Relaxed structures: CdTe

Films of CdTe with (10-10) faces were cut to different thicknesses. Each has the bulk's composition, and bare surfaces. The in-plane lattice was held at the bulk's, and all atoms relaxed.

The (10-10) surface of CdTe (P3121), 5.2 Å film, relaxed in PBEsol:
8
Lattice="4.5228 0 0 0 10.264 0 0 0 16.9168" pbc="T T F"
Te 4.52 4.704 6.856
Te 4.52 9.836 6.856
Cd 4.52 2.138 8.347
Cd 4.52 7.27 8.347
Cd 2.258 4.704 8.57
Cd 2.258 9.836 8.57
Te 2.258 2.138 10.061
Te 2.258 7.27 10.061

The (10-10) surface of CdTe (P3121), 9.1 Å film, relaxed in PBEsol:
14
Lattice="4.5228 0 0 0 10.264 0 0 0 20.8336" pbc="T T F"
Te 0.507 9.46 6.146
Te 0.479 5.535 7.249
Cd 2.772 0.187 7.255
Cd 2.741 4.469 8.337
Cd 0.499 7.979 8.589
Te 2.695 1.86 9.411
Cd 0.437 3.421 10.417
Te 2.767 8.553 10.417
Te 2.695 4.983 11.423
Cd 0.499 9.128 12.245
Cd 2.741 2.374 12.496
Te 0.479 1.308 13.585
Cd 2.772 6.656 13.579
Te 0.507 7.647 14.688

The (10-10) surface of CdTe (P3121), 13.1 Å film, relaxed in PBEsol:
20
Lattice="4.5228 0 0 0 10.264 0 0 0 24.7504" pbc="T T F"
Te 4.416 8.783 6.163
Cd 2.092 10.115 7.07
Cd 3.429 4.107 7.676
Te 1.119 5.448 8.459
Te 3.355 1.618 8.748
Cd 4.454 8.119 8.868
Cd 1.62 3.255 10.32
Te 2.242 8.606 10.517
Te 3.309 4.993 12.103
Cd 3.349 0.19 12.381
Cd 1.088 6.652 12.37
Te 1.047 1.85 12.647
Te 4.504 8.501 14.233
Cd 3.881 3.588 14.43
Cd 2.193 8.988 15.883
Te 1.094 5.225 16.002
Te 3.38 1.395 16.292
Cd 1.168 2.736 17.074
Cd 4.353 6.992 17.681
Te 2.155 8.324 18.588

The (10-10) surface of CdTe (P3121), 17.0 Å film, relaxed in PBEsol:
26
Lattice="4.5228 0 0 0 10.264 0 0 0 28.6672" pbc="T T F"
Te 4.364 8.818 6.154
Cd 2.031 10.145 7.102
Cd 3.563 4.045 7.66
Te 1.238 5.435 8.393
Te 3.4 1.586 8.765
Cd 4.452 8.038 8.818
Cd 1.831 3.37 10.362
Te 2.239 8.547 10.458
Te 3.37 5.075 12.235
Cd 3.243 0.066 12.415
Te 0.982 1.738 12.484
Cd 1.174 6.783 12.504
Cd 4.144 3.421 14.334
Te 4.42 8.553 14.334
Cd 1.174 0.059 16.163
Te 0.982 5.104 16.183
Cd 3.243 6.777 16.253
Te 3.37 1.767 16.432
Te 2.239 8.56 18.209
Cd 1.831 3.473 18.305
Cd 4.452 9.069 19.849
Te 3.4 5.257 19.902
Te 1.238 1.408 20.274
Cd 3.563 2.798 21.007
Cd 2.031 6.962 21.565
Te 4.364 8.289 22.513
